Orthorhombic SrCa3Si8 from first principles

SrCa3Si8 was derived from SrSi2 (I41/amd) by replacing 75% of the Sr by Ca in an ordered pattern.

Method
The geometry is from r2SCAN (VASP, 450 eV cutoff) under symmetry constraints. Values from the machine-learned potential PET-OMAD-S follow a separate relaxation.

Computing times, on virtual CPUs of a shared server
Method | k-points | One run
r2SCAN (VASP) | 5×5×5 | 2.7 min on 2 CPUs
SCAN (VASP) | 5×5×5 | 8.9 min on 1 CPU
PET-OMAD-S | n/a | under 1 s on 1 CPU
One run is the wall time to compute the 12-atom cell from scratch, at fixed geometry with those k-points, plus any analysis of its bands, orbitals and charges, which differs between methods.

The density of states is a broadened average over interpolated bands, and can be 20% or more from the value at the Fermi level itself. The orbitals' densities at the program's own Fermi level add up to more than the r2SCAN density of states. Two such values in three are over 10% too low, and some by half.

Structure
data_SrCa3Si8
_symmetry_space_group_name_H-M 'C222'
_symmetry_Int_Tables_number 21
_cell_length_a 6.112
_cell_length_b 13.559
_cell_length_c 6.125
_cell_angle_alpha 90
_cell_angle_beta 90
_cell_angle_gamma 90
loop_
_atom_site_label
_atom_site_fract_x
_atom_site_fract_y
_atom_site_fract_z
Si1 0.2452 0.1656 0.2558
Si2 0 0.4146 0.5
Si3 0 0.0856 0
Ca1 0.25 0.75 0.2491
Ca2 0 0 0.5
Sr1 0 0.5 0

Properties
Property | r2SCAN | PET-OMAD-S
Formation energy (eV/atom) | −0.396 | −0.426
Volume per atom (Å³) | 21.15 | 20.49
Bulk modulus (GPa) | n/a | 60
Density of states within 0.4 eV of E_F (states/eV per atom) | 0.26 | n/a

It has no band gap in r2SCAN, and the states at the Fermi level are mainly Si p and Si s.

Stability
At 0 K, PET-OMAD-S finds no imaginary vibration in a supercell of 48 atoms. Its r2SCAN energy of mixing from SrSi2 and CaSi2 in the I41/amd structure is +5 meV/atom.